MgZnZr2O6 (R3)

This crystal was built from ZnHfO3 (R3c; itself made from ZnGeO3 by substitution) by replacing 50% of the Zn by Mg in an ordered pattern, then replacing Hf by Zr.

PBE: plane-wave DFT (Quantum ESPRESSO), gave the structure
mBJ: DFT with a model potential (VASP), at the PBE geometry
MACE-MPA-0: machine-learned potential, relaxed for itself
PBEsol: plane-wave DFT (VASP), relaxed for itself

Computing times, on virtual CPUs of a shared server
Method | k-points | One run
PBE (Quantum ESPRESSO) | 6×6×6 | 1.7 min on 6 CPUs
PBEsol (VASP) | 6×6×6 | not given
mBJ (VASP) | 6×6×6 | not given
MACE-MPA-0 | n/a | under 1 s on 1 CPU
One run is the wall time to compute the 10-atom cell from scratch, at fixed geometry with those k-points, plus any analysis of its bands, orbitals and charges, which differs between methods.

The crystal is trigonal, R3 (No. 146, hexagonal axes), with a = 5.341 Å, c = 14.475 Å. Its sites are O 9b (0.0275, 0.3718, 0.2660), 9b (0.3054, 0.3131, 0.0963); Mg 3a (0, 0, 0.7052); Zn 3a (0, 0, 0.2200); Zr 3a (0, 0, 0.4936), 3a (0, 0, 0.9995). Mg has 6 O at 2.06 to 2.22 Å; Zr has 6 O at 2.04 to 2.22 Å; Zn has 6 O at 2.03 to 2.44 Å.

Band gap (eV): PBE gives 4.24, mBJ gives 5.24, PBEsol gives 4.33
Formation energy (eV/atom): PBE gives −2.822, MACE-MPA-0 gives −2.934, PBEsol gives −2.929
Volume per atom (Å³): PBE gives 11.92, MACE-MPA-0 gives 12.08, PBEsol gives 11.51
Bulk modulus (GPa): MACE-MPA-0 gives 139
Harmonic-mean electron mass (m_e): mBJ gives 1.645
Harmonic-mean hole mass (m_e): mBJ gives 2.29

In PBE the gap is direct; the valence edge is mainly O p. Local-orbital PBE in the program CP2K disagrees on the harmonic-mean electron mass, giving 0.606 m_e.

At 0 K, MACE-MPA-0 finds no imaginary vibration in a supercell of 80 atoms.